Relaxed structures: TaCuGa2

In TaCuGa2, one Ta atom in 8 was replaced by Nb, Mo or Hf. All runs used one cell of 32 atoms, in which the atoms and the lattice relaxed.

Nb substituting for Ta in TaCuGa2 (P4/mmm), 1 in 8, relaxed in r2SCAN:
{"group": "I4/mmm", "cell": {"a": 7.853, "c": 15.114}, "sites": [["Cu", "8f", 0.25, 0.25, 0.25], ["Cu", "8h", 0.2484, 0.2484, 0.5], ["Ga", "16n", 0, 0.25, 0.3748], ["Ga", "16n", 0, 0.2502, 0.1248], ["Nb", "2a", 0, 0, 0], ["Ta", "2b", 0, 0, 0.5], ["Ta", "4c", 0, 0.5, 0], ["Ta", "4d", 0, 0.5, 0.25], ["Ta", "4e", 0, 0, 0.2496]]}

Nb substituting for Ta in TaCuGa2 (P4/mmm), 1 in 8, relaxed in PBEsol:
{"group": "I4/mmm", "cell": {"a": 7.825, "c": 15.039}, "sites": [["Cu", "8f", 0.25, 0.25, 0.25], ["Cu", "8h", 0.2485, 0.2485, 0.5], ["Ga", "16n", 0, 0.25, 0.3748], ["Ga", "16n", 0, 0.2501, 0.1247], ["Nb", "2a", 0, 0, 0], ["Ta", "2b", 0, 0, 0.5], ["Ta", "4c", 0, 0.5, 0], ["Ta", "4d", 0, 0.5, 0.25], ["Ta", "4e", 0, 0, 0.2496]]}

Nb substituting for Ta in TaCuGa2 (P4/mmm), 1 in 8, relaxed in HSE06:
{"group": "I4/mmm", "cell": {"a": 7.894, "c": 15.132}, "sites": [["Cu", "8f", 0.25, 0.25, 0.25], ["Cu", "8h", 0.2488, 0.2488, 0.5], ["Ga", "16n", 0, 0.25, 0.1247], ["Ga", "16n", 0, 0.25, 0.3748], ["Nb", "2a", 0, 0, 0], ["Ta", "2b", 0, 0, 0.5], ["Ta", "4c", 0, 0.5, 0], ["Ta", "4d", 0, 0.5, 0.25], ["Ta", "4e", 0, 0, 0.2497]]}

Mo substituting for Ta in TaCuGa2 (P4/mmm), 1 in 8, relaxed in r2SCAN:
{"group": "I4/mmm", "cell": {"a": 7.845, "c": 15.058}, "sites": [["Cu", "8f", 0.25, 0.25, 0.25], ["Cu", "8h", 0.2487, 0.2487, 0.5], ["Ga", "16n", 0, 0.2489, 0.1238], ["Ga", "16n", 0, 0.2501, 0.3744], ["Mo", "2a", 0, 0, 0], ["Ta", "2b", 0, 0, 0.5], ["Ta", "4c", 0, 0.5, 0], ["Ta", "4d", 0, 0.5, 0.25], ["Ta", "4e", 0, 0, 0.249]]}

Mo substituting for Ta in TaCuGa2 (P4/mmm), 1 in 8, relaxed in PBEsol:
{"group": "I4/mmm", "cell": {"a": 7.818, "c": 14.985}, "sites": [["Cu", "8f", 0.25, 0.25, 0.25], ["Cu", "8h", 0.2487, 0.2487, 0.5], ["Ga", "16n", 0, 0.2487, 0.1237], ["Ga", "16n", 0, 0.2502, 0.3745], ["Mo", "2a", 0, 0, 0], ["Ta", "2b", 0, 0, 0.5], ["Ta", "4c", 0, 0.5, 0], ["Ta", "4d", 0, 0.5, 0.25], ["Ta", "4e", 0, 0, 0.2492]]}

Mo substituting for Ta in TaCuGa2 (P4/mmm), 1 in 8, relaxed in HSE06:
{"group": "I4/mmm", "cell": {"a": 7.88, "c": 15.09}, "sites": [["Cu", "8f", 0.25, 0.25, 0.25], ["Cu", "8h", 0.2493, 0.2493, 0.5], ["Ga", "16n", 0, 0.2489, 0.1238], ["Ga", "16n", 0, 0.2501, 0.3744], ["Mo", "2a", 0, 0, 0], ["Ta", "2b", 0, 0, 0.5], ["Ta", "4c", 0, 0.5, 0], ["Ta", "4d", 0, 0.5, 0.25], ["Ta", "4e", 0, 0, 0.2488]]}

Hf substituting for Ta in TaCuGa2 (P4/mmm), 1 in 8, relaxed in r2SCAN:
{"group": "I4/mmm", "cell": {"a": 7.86, "c": 15.196}, "sites": [["Cu", "8f", 0.25, 0.25, 0.25], ["Cu", "8h", 0.2482, 0.2482, 0.5], ["Ga", "16n", 0, 0.2502, 0.3751], ["Ga", "16n", 0, 0.2514, 0.1261], ["Hf", "2a", 0, 0, 0], ["Ta", "2b", 0, 0, 0.5], ["Ta", "4c", 0, 0.5, 0], ["Ta", "4d", 0, 0.5, 0.25], ["Ta", "4e", 0, 0, 0.2503]]}

Hf substituting for Ta in TaCuGa2 (P4/mmm), 1 in 8, relaxed in PBEsol:
{"group": "I4/mmm", "cell": {"a": 7.83, "c": 15.121}, "sites": [["Cu", "8f", 0.25, 0.25, 0.25], ["Cu", "8h", 0.2483, 0.2483, 0.5], ["Ga", "16n", 0, 0.2502, 0.3751], ["Ga", "16n", 0, 0.2513, 0.126], ["Hf", "2a", 0, 0, 0], ["Ta", "2b", 0, 0, 0.5], ["Ta", "4c", 0, 0.5, 0], ["Ta", "4d", 0, 0.5, 0.25], ["Ta", "4e", 0, 0, 0.2503]]}

Hf substituting for Ta in TaCuGa2 (P4/mmm), 1 in 8, relaxed in HSE06:
{"group": "I4/mmm", "cell": {"a": 7.901, "c": 15.232}, "sites": [["Cu", "8f", 0.25, 0.25, 0.25], ["Cu", "8h", 0.2482, 0.2482, 0.5], ["Ga", "16n", 0, 0.2503, 0.3752], ["Ga", "16n", 0, 0.2515, 0.1262], ["Hf", "2a", 0, 0, 0], ["Ta", "2b", 0, 0, 0.5], ["Ta", "4c", 0, 0.5, 0], ["Ta", "4d", 0, 0.5, 0.25], ["Ta", "4e", 0, 0, 0.2505]]}
